Relaxed structures: NaScW2O8

In NaScW2O8, every Sc atom was replaced by In or La. Each began in the structure of NaScW2O8, and the atoms and the lattice relaxed within its symmetry.

NaScW2O8 (I-4), unstable to distortion according to a learned potential, relaxed in PBE (Quantum ESPRESSO):
{"group": "I-4", "cell": {"a": 5.116, "c": 11.091}, "sites": [["Na", "2b", 0, 0, 0.5], ["O", "8g", 0.1515, 0.7502, 0.9075], ["O", "8g", 0.1778, 0.2503, 0.3316], ["Sc", "2d", 0, 0.5, 0.75], ["W", "2a", 0, 0, 0], ["W", "2c", 0, 0.5, 0.25]]}

NaInW2O8 (I-4), unstable to distortion according to a learned potential, relaxed in PBE (Quantum ESPRESSO):
{"group": "I-4", "cell": {"a": 5.17, "c": 11.193}, "sites": [["In", "2d", 0, 0.5, 0.75], ["Na", "2b", 0, 0, 0.5], ["O", "8g", 0.1527, 0.754, 0.9086], ["O", "8g", 0.1719, 0.2531, 0.3331], ["W", "2a", 0, 0, 0], ["W", "2c", 0, 0.5, 0.25]]}

NaLaW2O8 (I-4), relaxed in r2SCAN (VASP):
{"group": "I-4", "cell": {"a": 5.365, "c": 11.547}, "sites": [["La", "2d", 0, 0.5, 0.75], ["Na", "2b", 0, 0, 0.5], ["O", "8g", 0.147, 0.765, 0.9127], ["O", "8g", 0.1515, 0.2619, 0.334], ["W", "2a", 0, 0, 0], ["W", "2c", 0, 0.5, 0.25]]}
